Relaxed structures: Na2LaYO4

A uniaxial stress strained Na2LaYO4 along [100]. Positive strain is tensile. Indices refer to the conventional cell of the ordered crystal (C2/m). The atoms and the rest of the lattice relaxed, so that the only stress is the imposed one.

Na2LaYO4 (C2/m), relaxed in r2SCAN (VASP):
{"group": "C2/m", "cell": {"a": 11.189, "b": 3.509, "c": 6.165, "beta": 99.62}, "sites": [["La", "2b", 0, 0.5, 0], ["Na", "4i", 0.2448, 0.5, 0.7326], ["O", "4i", 0.1069, 0.5, 0.3784], ["O", "4i", 0.1093, 0, 0.8485], ["Y", "2c", 0, 0, 0.5]]}

Na2LaYO4 (C2/m), relaxed in PBE (Quantum ESPRESSO):
{"group": "C2/m", "cell": {"a": 11.411, "b": 3.535, "c": 6.201, "beta": 99.4}, "sites": [["La", "2b", 0, 0.5, 0], ["Na", "4i", 0.2447, 0.5, 0.7325], ["O", "4i", 0.1051, 0.5, 0.3775], ["O", "4i", 0.1071, 0, 0.848], ["Y", "2c", 0, 0, 0.5]]}

Na2LaYO4 (C2/m), relaxed in PBEsol (SIESTA):
{"group": "C2/m", "cell": {"a": 11.239, "b": 3.506, "c": 6.143, "beta": 99.65}, "sites": [["La", "2b", 0, 0.5, 0], ["Na", "4i", 0.2456, 0.5, 0.734], ["O", "4i", 0.1056, 0.5, 0.3784], ["O", "4i", 0.1082, 0, 0.849], ["Y", "2c", 0, 0, 0.5]]}

Na2LaYO4 (C2/m), -1% uniaxial strain along [100], relaxed in r2SCAN (VASP):
{"group": "C2/m", "cell": {"a": 11.077, "b": 3.514, "c": 6.171, "beta": 99.61}, "sites": [["La", "2b", 0, 0.5, 0], ["Na", "4i", 0.2455, 0.5, 0.7337], ["O", "4i", 0.1074, 0.5, 0.3783], ["O", "4i", 0.1099, 0, 0.8487], ["Y", "2c", 0, 0, 0.5]]}

Na2LaYO4 (C2/m), -1% uniaxial strain along [100], relaxed in PBE (Quantum ESPRESSO):
{"group": "C2/m", "cell": {"a": 11.297, "b": 3.537, "c": 6.21, "beta": 99.22}, "sites": [["La", "2b", 0, 0.5, 0], ["Na", "4i", 0.245, 0.5, 0.7319], ["O", "4i", 0.1057, 0.5, 0.377], ["O", "4i", 0.1075, 0, 0.8473], ["Y", "2c", 0, 0, 0.5]]}

Na2LaYO4 (C2/m), -1% uniaxial strain along [100], relaxed in PBEsol (SIESTA):
{"group": "C2/m", "cell": {"a": 11.126, "b": 3.508, "c": 6.153, "beta": 99.5}, "sites": [["La", "2b", 0, 0.5, 0], ["Na", "4i", 0.2458, 0.5, 0.7334], ["O", "4i", 0.1062, 0.5, 0.3779], ["O", "4i", 0.1087, 0, 0.8484], ["Y", "2c", 0, 0, 0.5]]}

Na2LaYO4 (C2/m), -2% uniaxial strain along [100], relaxed in r2SCAN (VASP):
{"group": "C2/m", "cell": {"a": 10.965, "b": 3.517, "c": 6.181, "beta": 99.51}, "sites": [["La", "2b", 0, 0.5, 0], ["Na", "4i", 0.2457, 0.5, 0.7333], ["O", "4i", 0.1079, 0.5, 0.3779], ["O", "4i", 0.1104, 0, 0.8483], ["Y", "2c", 0, 0, 0.5]]}

Na2LaYO4 (C2/m), -2% uniaxial strain along [100], relaxed in PBE (Quantum ESPRESSO):
{"group": "C2/m", "cell": {"a": 11.183, "b": 3.54, "c": 6.22, "beta": 99.11}, "sites": [["La", "2b", 0, 0.5, 0], ["Na", "4i", 0.2452, 0.5, 0.7315], ["O", "4i", 0.1062, 0.5, 0.3766], ["O", "4i", 0.1079, 0, 0.8468], ["Y", "2c", 0, 0, 0.5]]}

Na2LaYO4 (C2/m), -2% uniaxial strain along [100], relaxed in PBEsol (SIESTA):
{"group": "C2/m", "cell": {"a": 11.014, "b": 3.512, "c": 6.163, "beta": 99.41}, "sites": [["La", "2b", 0, 0.5, 0], ["Na", "4i", 0.246, 0.5, 0.7331], ["O", "4i", 0.1067, 0.5, 0.3776], ["O", "4i", 0.1092, 0, 0.848], ["Y", "2c", 0, 0, 0.5]]}

Na2LaYO4 (C2/m), -3% uniaxial strain along [100], relaxed in r2SCAN (VASP):
{"group": "C2/m", "cell": {"a": 10.853, "b": 3.522, "c": 6.191, "beta": 99.46}, "sites": [["La", "2b", 0, 0.5, 0], ["Na", "4i", 0.246, 0.5, 0.7329], ["O", "4i", 0.1084, 0.5, 0.3777], ["O", "4i", 0.1108, 0, 0.848], ["Y", "2c", 0, 0, 0.5]]}

Na2LaYO4 (C2/m), -3% uniaxial strain along [100], relaxed in PBE (Quantum ESPRESSO):
{"group": "C2/m", "cell": {"a": 11.068, "b": 3.544, "c": 6.23, "beta": 99.04}, "sites": [["La", "2b", 0, 0.5, 0], ["Na", "4i", 0.2455, 0.5, 0.7312], ["O", "4i", 0.1068, 0.5, 0.3763], ["O", "4i", 0.1084, 0, 0.8465], ["Y", "2c", 0, 0, 0.5]]}

Na2LaYO4 (C2/m), -3% uniaxial strain along [100], relaxed in PBEsol (SIESTA):
{"group": "C2/m", "cell": {"a": 10.901, "b": 3.516, "c": 6.172, "beta": 99.39}, "sites": [["La", "2b", 0, 0.5, 0], ["Na", "4i", 0.2462, 0.5, 0.7331], ["O", "4i", 0.1072, 0.5, 0.3774], ["O", "4i", 0.1097, 0, 0.8479], ["Y", "2c", 0, 0, 0.5]]}

Na2LaYO4 (C2/m), -3% uniaxial strain along [100], other dimensions held, relaxed in r2SCAN (VASP):
{"group": "C2/m", "cell": {"a": 10.853, "b": 3.509, "c": 6.161, "beta": 99.31}, "sites": [["La", "2b", 0, 0.5, 0], ["Na", "4i", 0.2468, 0.5, 0.7333], ["O", "4i", 0.1088, 0.5, 0.3776], ["O", "4i", 0.1114, 0, 0.848], ["Y", "2c", 0, 0, 0.5]]}

Na2LaYO4 (C2/m), -3% uniaxial strain along [100], other dimensions held, relaxed in PBE (Quantum ESPRESSO):
{"group": "C2/m", "cell": {"a": 11.068, "b": 3.535, "c": 6.196, "beta": 99.12}, "sites": [["La", "2b", 0, 0.5, 0], ["Na", "4i", 0.2458, 0.5, 0.7325], ["O", "4i", 0.107, 0.5, 0.3768], ["O", "4i", 0.1091, 0, 0.8474], ["Y", "2c", 0, 0, 0.5]]}

Na2LaYO4 (C2/m), -3% uniaxial strain along [100], other dimensions held, relaxed in PBEsol (SIESTA):
{"group": "C2/m", "cell": {"a": 10.901, "b": 3.506, "c": 6.138, "beta": 99.37}, "sites": [["La", "2b", 0, 0.5, 0], ["Na", "4i", 0.2465, 0.5, 0.734], ["O", "4i", 0.1075, 0.5, 0.3777], ["O", "4i", 0.1103, 0, 0.8485], ["Y", "2c", 0, 0, 0.5]]}
